Relaxed structures: Ba2NbN3

One point defect at a time was put into Ba2NbN3: N vacancy (site 2 of 4); N vacancy (site 4 of 4); Nb vacancy. The perfect cell has 24 atoms. Its lattice was held, and the atoms relaxed.

Ba2NbN3 (C2/c), relaxed in r2SCAN:
{"group": "C2/c", "cell": {"a": 6.175, "b": 11.817, "c": 13.277, "beta": 91.48}, "sites": [["Ba", "8f", 0.2427, 0.1138, 0.9236], ["Ba", "8f", 0.2466, 0.1985, 0.357], ["N", "4e", 0, 0.0062, 0.75], ["N", "4e", 0, 0.4334, 0.25], ["N", "8f", 0.1854, 0.3435, 0.8709], ["N", "8f", 0.2231, 0.0895, 0.5495], ["Nb", "8f", 0.2386, 0.498, 0.8338]]}

Ba2NbN3 (C2/c), relaxed in PBEsol:
{"group": "C2/c", "cell": {"a": 6.115, "b": 11.684, "c": 13.138, "beta": 91.68}, "sites": [["Ba", "8f", 0.2413, 0.1137, 0.4234], ["Ba", "8f", 0.2445, 0.1992, 0.8568], ["N", "4e", 0, 0.0035, 0.25], ["N", "4e", 0, 0.4277, 0.75], ["N", "8f", 0.1772, 0.3429, 0.3721], ["N", "8f", 0.2187, 0.0895, 0.0484], ["Nb", "8f", 0.2367, 0.498, 0.3337]]}

A neutral N vacancy (site 2 of 4) in Ba2NbN3 (C2/c), 24-atom cell, spin-polarized, relaxed in r2SCAN:
23
Lattice="-6.1748 0 0.0013 -3.0874 5.9087 0.0006 0.3407 0 -13.2727" pbc="T T T"
N -4.274 1.046 -12.505
Ba -1.005 1.335 -12.296
N -7.19 4.018 -11.566
Ba -4.155 3.627 -11.445
Nb -7.289 5.807 -11
N -5.919 0.064 -9.953
Nb -4.55 5.807 -8.906
Ba -7.684 3.627 -8.461
N -4.648 4.018 -8.34
Ba -4.659 1.335 -7.612
N -1.389 1.046 -7.403
N -7.77 4.855 -5.957
Ba -4.466 4.586 -5.644
N -4.144 1.863 -4.888
Ba -1.448 2.359 -4.723
Nb -4.456 0.027 -4.414
N -6.09 5.127 -3.317
N -3.002 5.813 -3.318
Nb -1.548 0.027 -2.221
Ba -4.556 2.359 -1.912
N -1.86 1.863 -1.747
Ba -7.713 4.586 -0.99
N -4.409 4.855 -0.677

A neutral N vacancy (site 2 of 4) in Ba2NbN3 (C2/c), 24-atom cell, spin-polarized, relaxed in PBEsol:
23
Lattice="-6.1152 0 0.0115 -3.0576 5.8421 0.0058 0.3595 0 -13.1329" pbc="T T T"
N -4.218 1.039 -12.372
Ba -0.983 1.312 -12.162
N -7.023 3.965 -11.45
Ba -4.117 3.582 -11.317
Nb -7.188 5.74 -10.866
N -5.846 0.014 -9.838
Nb -4.503 5.74 -8.81
Ba -7.575 3.582 -8.359
N -4.668 3.965 -8.227
Ba -4.593 1.312 -7.525
N -1.358 1.039 -7.315
N -7.716 4.81 -5.896
Ba -4.401 4.543 -5.574
N -4.042 1.855 -4.849
Ba -1.409 2.346 -4.668
Nb -4.392 0.032 -4.358
N -6.025 5.001 -3.272
N -2.968 5.796 -3.277
Nb -1.544 0.032 -2.197
Ba -4.527 2.346 -1.887
N -1.894 1.855 -1.706
Ba -7.65 4.543 -0.969
N -4.335 4.81 -0.647

A neutral N vacancy (site 4 of 4) in Ba2NbN3 (C2/c), 24-atom cell, relaxed in r2SCAN:
23
Lattice="-6.1748 0 0.0013 -3.0874 5.9087 0.0006 0.3407 0 -13.2727" pbc="T T T"
Ba -1.207 1.335 -12.245
N -6.977 4.089 -11.538
Ba -4.284 3.596 -11.315
Nb -7.347 5.842 -10.959
N -5.967 0.098 -9.998
N -2.859 0.891 -9.976
Nb -1.42 0.007 -8.841
Ba -7.601 3.579 -8.494
N -4.819 4.079 -8.366
Ba -4.537 1.345 -7.64
N -1.172 1.058 -7.276
N -7.745 4.826 -5.955
Ba -4.417 4.563 -5.653
N -4.088 1.825 -4.881
Ba -1.378 2.32 -4.773
Nb -7.507 5.895 -4.41
N -6.055 5.053 -3.312
N -2.968 5.831 -3.286
Nb -1.546 0.02 -2.202
Ba -4.597 2.412 -2.072
N -1.926 1.847 -1.721
Ba -7.749 4.483 -1.046
N -4.392 4.855 -0.662

A neutral N vacancy (site 4 of 4) in Ba2NbN3 (C2/c), 24-atom cell, relaxed in PBEsol:
23
Lattice="-6.1152 0 0.0115 -3.0576 5.8421 0.0058 0.3595 0 -13.1329" pbc="T T T"
Ba -1.159 1.32 -12.114
N -6.831 4.041 -11.434
Ba -4.199 3.545 -11.192
Nb -7.239 5.769 -10.813
N 0.216 0.045 -9.893
N -2.815 0.967 -9.887
Nb -1.421 0 -8.759
Ba -7.545 3.527 -8.384
N -4.818 4.02 -8.255
Ba -4.5 1.323 -7.551
N -1.135 1.035 -7.196
N -7.692 4.77 -5.888
Ba -4.358 4.516 -5.587
N -3.998 1.813 -4.83
Ba -1.345 2.3 -4.72
Nb -7.414 5.825 -4.344
N -5.987 4.93 -3.261
N -9.044 5.8 -3.229
Nb -1.537 0.024 -2.176
Ba -4.561 2.4 -2.058
N -1.952 1.838 -1.681
Ba -7.682 4.437 -1.022
N -4.307 4.816 -0.626

A neutral Nb vacancy in Ba2NbN3 (C2/c), 24-atom cell, spin-polarized, relaxed in r2SCAN:
23
Lattice="-6.1748 0 0.0013 -3.0874 5.9087 0.0006 0.3407 0 -13.2727" pbc="T T T"
N -4.545 1.151 -12.719
Ba -1.1 1.347 -12.234
N -6.845 4.151 -11.448
Ba -4.23 3.736 -11.241
Nb -4.18 0.165 -11.106
N -8.892 5.863 -10.13
N -3.055 1.374 -10.025
Ba -1.543 3.3 -8.758
N -4.676 3.544 -8.371
Ba -4.634 1.025 -7.733
N -1.101 1.243 -6.897
N -7.771 4.833 -5.985
Ba -4.452 4.5 -5.723
N -4.113 1.832 -4.938
Ba -1.429 2.41 -4.57
Nb -4.463 0.015 -4.437
N -6.113 5.095 -3.32
N -3.014 5.793 -3.328
Nb -1.565 0.007 -2.218
Ba -4.628 2.351 -1.833
N -1.868 1.851 -1.734
Ba -7.746 4.575 -0.995
N -4.435 4.86 -0.665

A neutral Nb vacancy in Ba2NbN3 (C2/c), 24-atom cell, spin-polarized, relaxed in PBEsol:
23
Lattice="-6.1152 0 0.0115 -3.0576 5.8421 0.0058 0.3595 0 -13.1329" pbc="T T T"
N -4.501 1.09 -12.607
Ba -1.099 1.359 -12.098
N -6.777 4.077 -11.329
Nb -4.163 0.124 -10.978
Ba -4.174 3.711 -10.997
N -5.79 0.031 -10.011
N -2.964 1.325 -9.963
Ba -1.474 3.177 -8.601
N -4.571 3.42 -8.298
Ba -4.584 1.027 -7.635
N -1.004 1.275 -6.753
N -7.704 4.783 -5.936
Ba -4.415 4.485 -5.81
N -4.031 1.829 -4.836
Ba -1.389 2.39 -4.551
Nb -4.404 0.016 -4.378
N -6.042 4.983 -3.285
N -2.947 5.782 -3.235
Nb -1.558 0.016 -2.199
Ba -4.602 2.354 -1.85
N -1.907 1.847 -1.686
Ba -7.679 4.524 -0.985
N -4.379 4.82 -0.643
